Crystal record: ScCu3Ga2O6 (P-3m1)

ScCu3Ga2O6 was modelled from ScCu3In2O6 (P-3m1; itself made from CuInO2 by substitution) by replacing In by Ga.

How was it computed?
Structure relaxed by r2SCAN in our DFT code. Also run on that structure: G0W0@PBEsol (VASP).

Computing times, on virtual CPUs of a shared AMD EPYC server
Method | k-points | One run
r2SCAN (our DFT code) | 9×9×2 | 31 s on 1 CPU
SCAN (VASP) | 9×9×2 | not given
HISS (our DFT code) | 5×5×1 | 41 s on 1 CPU
HSE06 (VASP) | 5×5×1 | not given
G0W0@PBEsol (VASP) | 6×6×1 | not given
evGW0@r2SCAN (VASP) | 4×4×1 | not given
One run is the wall time to compute the 12-atom cell from scratch, at fixed geometry with those k-points, plus any analysis of its bands, orbitals and charges, which differs between methods.

The G0W0@PBEsol gap is rough, as its basis and k-mesh aren't fully converged. For the thermal conductivity, force constants were fitted to randomly displaced supercells, with k-meshes of their own, for the phonons' Boltzmann equation with three-phonon, four-phonon and isotope scattering. The crystal is perfect, ordered and at its 0 K volume, and conduction and scattering by electrons are left out. With r2SCAN or PBEsol, half of about 90 measured crystals came within a fifth and nine in ten within a factor of 2, not counting the softest and most anharmonic, for which no value is given. A random alloy can conduct several times less than an ordered one, and tens of times less if its masses differ widely. A learned potential lacks long-range dipole forces, and is typically 10 to 25% from DFT.

Where are the atoms?
The crystal is trigonal (P-3m1). Its primitive cell in POSCAR format:
ScCu3Ga2O6
1.0
3.0492 0 0
-1.5246 2.6407 0
0 0 17.1349
O Sc Cu Ga
6 1 3 2
Direct
0.6667 0.3333 0.722
0.6667 0.3333 0.9365
0.3333 0.6667 0.0635
0.3333 0.6667 0.278
0 0 0.3923
0 0 0.6077
0 0 0
0.6667 0.3333 0.8298
0.3333 0.6667 0.1702
0 0 0.5
0.6667 0.3333 0.3351
0.3333 0.6667 0.6649

What does the calculation predict?
Method | Band gap (eV) | Formation energy (eV/atom) | Volume per atom (Å³) | Mean lattice thermal conductivity at 300 K (W/(m K))
r2SCAN | 1.32 | −1.845 | 11.50 | 16.4
G0W0@PBEsol | 2.17 | n/a | n/a | n/a

In r2SCAN the gap is indirect; the valence edge is mainly Cu d; the conduction edge is mainly Cu d, O s and Ga s. With a new fit of force constants to other supercells, with denser k-meshes, and a denser mesh of phonons, r2SCAN gives a mean lattice thermal conductivity at 300 K of 18.0 W/(m K). The self-consistent evGW0@r2SCAN in the program VASP gives a band gap of 2.55 eV. The hybrid HISS in our DFT code disagrees on the band gap, giving 3.37 eV.

What is known of its stability?
At 0 K, r2SCAN finds no imaginary vibration at the zone centre.